Relaxed structures: Al3Ni2

In Al3Ni2, one Ni atom in 18 was replaced by Si or As. All runs used one cell of 45 atoms, in which the atoms and the lattice relaxed.

Al3Ni2 (P-3m1), relaxed in N12 (VASP):
{"group": "P-3m1", "cell": {"a": 3.974, "c": 4.851}, "sites": [["Al", "1a", 0, 0, 0], ["Al", "2d", "1/3", "2/3", 0.352], ["Ni", "2d", "1/3", "2/3", 0.8528]]}

Si substituting for Ni in Al3Ni2 (P-3m1), 1 in 18, relaxed in r2SCAN (our DFT code):
{"group": "R3m", "cell": {"a": 12.078, "c": 14.582}, "sites": [["Al", "3a", 0, 0, 0.2287], ["Al", "3a", 0, 0, 0.5591], ["Al", "3a", 0, 0, 0.9045], ["Al", "9b", 0.0966, 0.5483, 0.3241], ["Al", "9b", 0.1099, 0.5549, 0.6602], ["Al", "9b", 0.1103, 0.2206, 0.3276], ["Al", "9b", 0.2159, 0.4317, 0.4519], ["Al", "9b", 0.2217, 0.4434, 0.1095], ["Al", "9b", 0.2219, 0.111, 0.1116], ["Al", "18c", 0.001, 0.3297, 0.2273], ["Ni", "3a", 0, 0, 0.0645], ["Ni", "3a", 0, 0, 0.3946], ["Ni", "9b", 0.1062, 0.2124, 0.8216], ["Ni", "9b", 0.1084, 0.2167, 0.4947], ["Ni", "9b", 0.1109, 0.2217, 0.1598], ["Ni", "18c", 0.0004, 0.3337, 0.728], ["Si", "3a", 0, 0, 0.7344]]}

Si substituting for Ni in Al3Ni2 (P-3m1), 1 in 18, relaxed in PBEsol (our DFT code):
{"group": "R3m", "cell": {"a": 12.069, "c": 14.576}, "sites": [["Al", "3a", 0, 0, 0.2381], ["Al", "3a", 0, 0, 0.5622], ["Al", "3a", 0, 0, 0.8929], ["Al", "9b", 0.0968, 0.5484, 0.6572], ["Al", "9b", 0.1098, 0.5549, 0.9933], ["Al", "9b", 0.1103, 0.2205, 0.6607], ["Al", "9b", 0.2159, 0.4318, 0.7851], ["Al", "9b", 0.2217, 0.4434, 0.4428], ["Al", "9b", 0.222, 0.111, 0.445], ["Al", "18c", 0.001, 0.3296, 0.5608], ["Ni", "3a", 0, 0, 0.3982], ["Ni", "3a", 0, 0, 0.7282], ["Ni", "9b", 0.1063, 0.2127, 0.1549], ["Ni", "9b", 0.1083, 0.2165, 0.8277], ["Ni", "9b", 0.1109, 0.2217, 0.4929], ["Ni", "18c", 0.0004, 0.3337, 0.0616], ["Si", "3a", 0, 0, 0.0678]]}

Si substituting for Ni in Al3Ni2 (P-3m1), 1 in 18, relaxed in N12 (VASP):
{"group": "R3m", "cell": {"a": 11.989, "c": 14.527}, "sites": [["Al", "3a", 0, 0, 0.2291], ["Al", "3a", 0, 0, 0.5609], ["Al", "3a", 0, 0, 0.9053], ["Al", "9b", 0.0963, 0.5482, 0.3234], ["Al", "9b", 0.1098, 0.5549, 0.6599], ["Al", "9b", 0.1105, 0.221, 0.3274], ["Al", "9b", 0.216, 0.4319, 0.4528], ["Al", "9b", 0.2216, 0.4432, 0.1093], ["Al", "9b", 0.2221, 0.4442, 0.7783], ["Al", "18c", 0.0004, 0.3292, 0.2273], ["Ni", "3a", 0, 0, 0.0646], ["Ni", "3a", 0, 0, 0.3949], ["Ni", "9b", 0.107, 0.214, 0.8212], ["Ni", "9b", 0.1082, 0.2164, 0.4947], ["Ni", "9b", 0.1107, 0.2215, 0.1597], ["Ni", "18c", 0.0001, 0.3335, 0.7278], ["Si", "3a", 0, 0, 0.7348]]}

Si substituting for Ni in Al3Ni2 (P-3m1), 1 in 18, relaxed in HSE06 (our DFT code):
{"group": "R3m", "cell": {"a": 12.077, "c": 14.58}, "sites": [["Al", "3a", 0, 0, 0.2387], ["Al", "3a", 0, 0, 0.5618], ["Al", "3a", 0, 0, 0.8926], ["Al", "9b", 0.0963, 0.5482, 0.6574], ["Al", "9b", 0.1095, 0.5547, 0.9936], ["Al", "9b", 0.11, 0.22, 0.661], ["Al", "9b", 0.2154, 0.4309, 0.7851], ["Al", "9b", 0.2216, 0.4432, 0.4429], ["Al", "9b", 0.2219, 0.1109, 0.4448], ["Al", "18c", 0.001, 0.3294, 0.5605], ["Ni", "3a", 0, 0, 0.3983], ["Ni", "3a", 0, 0, 0.7282], ["Ni", "9b", 0.1055, 0.2111, 0.1542], ["Ni", "9b", 0.1082, 0.2164, 0.8278], ["Ni", "9b", 0.1109, 0.2218, 0.493], ["Ni", "18c", 0.0005, 0.3338, 0.0616], ["Si", "3a", 0, 0, 0.0684]]}

As substituting for Ni in Al3Ni2 (P-3m1), 1 in 18, relaxed in r2SCAN (our DFT code):
{"group": "R3m", "cell": {"a": 12.105, "c": 14.607}, "sites": [["Al", "3a", 0, 0, 0.2378], ["Al", "3a", 0, 0, 0.5618], ["Al", "3a", 0, 0, 0.8878], ["Al", "9b", 0.0893, 0.5447, 0.6565], ["Al", "9b", 0.1102, 0.5551, 0.9937], ["Al", "9b", 0.1103, 0.2205, 0.6612], ["Al", "9b", 0.2151, 0.4303, 0.7881], ["Al", "9b", 0.2204, 0.1102, 0.4453], ["Al", "9b", 0.2215, 0.443, 0.4423], ["Al", "18c", 0.0018, 0.3286, 0.5606], ["As", "3a", 0, 0, 0.0611], ["Ni", "3a", 0, 0, 0.3978], ["Ni", "3a", 0, 0, 0.7261], ["Ni", "9b", 0.1078, 0.2157, 0.8283], ["Ni", "9b", 0.1083, 0.2165, 0.1565], ["Ni", "9b", 0.1109, 0.2219, 0.4932], ["Ni", "18c", 0.0002, 0.3342, 0.7282]]}

As substituting for Ni in Al3Ni2 (P-3m1), 1 in 18, relaxed in PBEsol (our DFT code):
{"group": "R3m", "cell": {"a": 12.094, "c": 14.601}, "sites": [["Al", "3a", 0, 0, 0.2286], ["Al", "3a", 0, 0, 0.5548], ["Al", "3a", 0, 0, 0.9045], ["Al", "9b", 0.0897, 0.5449, 0.323], ["Al", "9b", 0.1101, 0.555, 0.6601], ["Al", "9b", 0.1102, 0.2204, 0.3277], ["Al", "9b", 0.2153, 0.4307, 0.4547], ["Al", "9b", 0.2205, 0.1102, 0.112], ["Al", "9b", 0.2215, 0.443, 0.1088], ["Al", "18c", 0.0017, 0.3284, 0.2275], ["As", "3a", 0, 0, 0.7279], ["Ni", "3a", 0, 0, 0.0648], ["Ni", "3a", 0, 0, 0.393], ["Ni", "9b", 0.1078, 0.2156, 0.4946], ["Ni", "9b", 0.1085, 0.217, 0.8231], ["Ni", "9b", 0.111, 0.2219, 0.1595], ["Ni", "18c", 0.0002, 0.3342, 0.3951]]}

As substituting for Ni in Al3Ni2 (P-3m1), 1 in 18, relaxed in N12 (VASP):
{"group": "R3m", "cell": {"a": 12.016, "c": 14.541}, "sites": [["Al", "3a", 0, 0, 0.239], ["Al", "3a", 0, 0, 0.5622], ["Al", "3a", 0, 0, 0.8911], ["Al", "9b", 0.0883, 0.5442, 0.6555], ["Al", "9b", 0.11, 0.555, 0.9932], ["Al", "9b", 0.1104, 0.2207, 0.6611], ["Al", "9b", 0.215, 0.43, 0.7896], ["Al", "9b", 0.2213, 0.1107, 0.4456], ["Al", "9b", 0.2215, 0.443, 0.4415], ["Al", "18c", 0.001, 0.3276, 0.5604], ["As", "3a", 0, 0, 0.0655], ["Ni", "3a", 0, 0, 0.3979], ["Ni", "3a", 0, 0, 0.7269], ["Ni", "9b", 0.1075, 0.215, 0.8286], ["Ni", "9b", 0.108, 0.2159, 0.1548], ["Ni", "9b", 0.1107, 0.2215, 0.4928], ["Ni", "18c", 0.0001, 0.3331, 0.0611]]}

As substituting for Ni in Al3Ni2 (P-3m1), 1 in 18, relaxed in HSE06 (our DFT code):
{"group": "R3m", "cell": {"a": 12.107, "c": 14.594}, "sites": [["Al", "3a", 0, 0, 0.2394], ["Al", "3a", 0, 0, 0.5618], ["Al", "3a", 0, 0, 0.8887], ["Al", "9b", 0.089, 0.5445, 0.6564], ["Al", "9b", 0.1097, 0.5548, 0.9937], ["Al", "9b", 0.1098, 0.2196, 0.6613], ["Al", "9b", 0.2144, 0.4287, 0.7875], ["Al", "9b", 0.2205, 0.1102, 0.4452], ["Al", "9b", 0.2214, 0.4428, 0.4423], ["Al", "18c", 0.0017, 0.3281, 0.5604], ["As", "3a", 0, 0, 0.0639], ["Ni", "3a", 0, 0, 0.3985], ["Ni", "3a", 0, 0, 0.7266], ["Ni", "9b", 0.107, 0.2141, 0.1554], ["Ni", "9b", 0.1075, 0.215, 0.8282], ["Ni", "9b", 0.1109, 0.2218, 0.493], ["Ni", "18c", 0.0007, 0.3334, 0.0616]]}

As substituting for Ni in Al3Ni2 (P-3m1), 1 in 18, relaxed in HSE12 (our DFT code):
{"group": "R3m", "cell": {"a": 12.085, "c": 14.565}, "sites": [["Al", "3a", 0, 0, 0.2284], ["Al", "3a", 0, 0, 0.5554], ["Al", "3a", 0, 0, 0.9063], ["Al", "9b", 0.0888, 0.5444, 0.3231], ["Al", "9b", 0.1096, 0.5548, 0.6605], ["Al", "9b", 0.1097, 0.2195, 0.3281], ["Al", "9b", 0.2142, 0.4283, 0.454], ["Al", "9b", 0.2205, 0.1102, 0.1118], ["Al", "9b", 0.2214, 0.4428, 0.109], ["Al", "18c", 0.0016, 0.3281, 0.227], ["As", "3a", 0, 0, 0.7311], ["Ni", "3a", 0, 0, 0.0653], ["Ni", "3a", 0, 0, 0.3935], ["Ni", "9b", 0.1067, 0.2133, 0.8217], ["Ni", "9b", 0.1074, 0.2149, 0.4949], ["Ni", "9b", 0.1109, 0.2217, 0.1596], ["Ni", "18c", 0.0007, 0.3334, 0.7283]]}
